Relaxed structures: FeAs

Biaxial strain was applied to FeAs in the (001) plane. Positive strain is tensile. The atoms and the rest of the lattice relaxed, so that the only stress is the imposed one.

FeAs (Pnma), -3% biaxial strain in the (001) plane, spin-polarized, relaxed in PBEsol (VASP):
{"group": "Pnma", "cell": {"a": 5.221, "b": 3.122, "c": 6.12}, "sites": [["As", "4c", 0.2003, 0.25, 0.4305], ["Fe", "4c", 0.0009, 0.75, 0.2033]]}

FeAs (Pnma), -1.5% biaxial strain in the (001) plane, spin-polarized, relaxed in PBEsol (VASP):
{"group": "Pnma", "cell": {"a": 5.302, "b": 3.171, "c": 6.036}, "sites": [["As", "4c", 0.1996, 0.25, 0.4289], ["Fe", "4c", 0.0005, 0.25, 0.798]]}

FeAs (Pnma), +1.5% biaxial strain in the (001) plane, spin-polarized, relaxed in PBEsol (VASP):
{"group": "Pnma", "cell": {"a": 5.464, "b": 3.267, "c": 5.89}, "sites": [["As", "4c", 0.1993, 0.25, 0.9258], ["Fe", "4c", 0.0027, 0.25, 0.3001]]}

FeAs (Pnma), +3% biaxial strain in the (001) plane, spin-polarized, relaxed in PBEsol (VASP):
{"group": "Pnma", "cell": {"a": 5.544, "b": 3.315, "c": 5.825}, "sites": [["As", "4c", 0.1997, 0.25, 0.4242], ["Fe", "4c", 0.0036, 0.25, 0.8009]]}

FeAs (Pnma), +3% biaxial strain in the (001) plane, other dimensions held, spin-polarized, relaxed in PBEsol (VASP):
{"group": "Pnma", "cell": {"a": 5.544, "b": 3.315, "c": 5.961}, "sites": [["As", "4c", 0.2013, 0.25, 0.4255], ["Fe", "4c", 0.0019, 0.25, 0.7994]]}
